Relaxed structures: HfZr2SnO8

Biaxial strain was applied to HfZr2SnO8 in the (010) plane. Positive strain is tensile. Indices refer to the conventional cell of the ordered crystal (Amm2). On the tetragonal axes of the simpler crystal in which Sn and Hf aren't told apart, (010) is of the type {100}. The atoms and the rest of the lattice relaxed, so that the only stress is the imposed one.

HfZr2SnO8 (Amm2), -1% biaxial strain in the (010) plane, relaxed in PBE (VASP):
{"group": "Amm2", "cell": {"a": 3.553, "b": 7.34, "c": 10.576}, "sites": [["Hf", "2b", 0.5, 0, 0.4984], ["O", "2a", 0, 0, 0.1557], ["O", "2a", 0, 0, 0.4053], ["O", "2a", 0, 0, 0.6545], ["O", "2a", 0, 0, 0.9039], ["O", "4e", 0.5, 0.2428, 0.3448], ["O", "4e", 0.5, 0.249, 0.5938], ["Sn", "2b", 0.5, 0, 0.007], ["Zr", "4d", 0, 0.2495, 0.749]]}

HfZr2SnO8 (Amm2), -0.5% biaxial strain in the (010) plane, relaxed in PBE (VASP):
{"group": "Amm2", "cell": {"a": 3.571, "b": 7.306, "c": 10.629}, "sites": [["Hf", "2b", 0.5, 0, 0.498], ["O", "2a", 0, 0, 0.1564], ["O", "2a", 0, 0, 0.4062], ["O", "2a", 0, 0, 0.655], ["O", "2a", 0, 0, 0.9047], ["O", "4e", 0.5, 0.243, 0.3441], ["O", "4e", 0.5, 0.2491, 0.5934], ["Sn", "2b", 0.5, 0, 0.0062], ["Zr", "4d", 0, 0.2497, 0.7493]]}

HfZr2SnO8 (Amm2), +0.5% biaxial strain in the (010) plane, relaxed in PBE (VASP):
{"group": "Amm2", "cell": {"a": 3.607, "b": 7.24, "c": 10.736}, "sites": [["Hf", "2b", 0.5, 0, 0.4971], ["O", "2a", 0, 0, 0.158], ["O", "2a", 0, 0, 0.408], ["O", "2a", 0, 0, 0.6562], ["O", "2a", 0, 0, 0.9062], ["O", "4e", 0.5, 0.2435, 0.3427], ["O", "4e", 0.5, 0.2494, 0.5925], ["Sn", "2b", 0.5, 0, 0.0041], ["Zr", "4d", 0, 0.2498, 0.2499]]}

HfZr2SnO8 (Amm2), +1% biaxial strain in the (010) plane, relaxed in PBE (VASP):
{"group": "Amm2", "cell": {"a": 3.625, "b": 7.207, "c": 10.79}, "sites": [["Hf", "2b", 0.5, 0, 0.4966], ["O", "2a", 0, 0, 0.1589], ["O", "2a", 0, 0, 0.4089], ["O", "2a", 0, 0, 0.6569], ["O", "2a", 0, 0, 0.9069], ["O", "4e", 0.5, 0.2438, 0.3422], ["O", "4e", 0.5, 0.2496, 0.5919], ["Sn", "2b", 0.5, 0, 0.003], ["Zr", "4d", 0, 0.2496, 0.2503]]}

HfZr2SnO8 (Amm2), +1% biaxial strain in the (010) plane, other dimensions held, relaxed in PBE (VASP):
{"group": "Amm2", "cell": {"a": 3.625, "b": 7.273, "c": 10.79}, "sites": [["Hf", "2b", 0.5, 0, 0.4967], ["O", "2a", 0, 0, 0.1591], ["O", "2a", 0, 0, 0.4093], ["O", "2a", 0, 0, 0.6576], ["O", "2a", 0, 0, 0.9072], ["O", "4e", 0.5, 0.2424, 0.3414], ["O", "4e", 0.5, 0.2491, 0.5913], ["Sn", "2b", 0.5, 0, 0.0047], ["Zr", "4d", 0, 0.2499, 0.25]]}
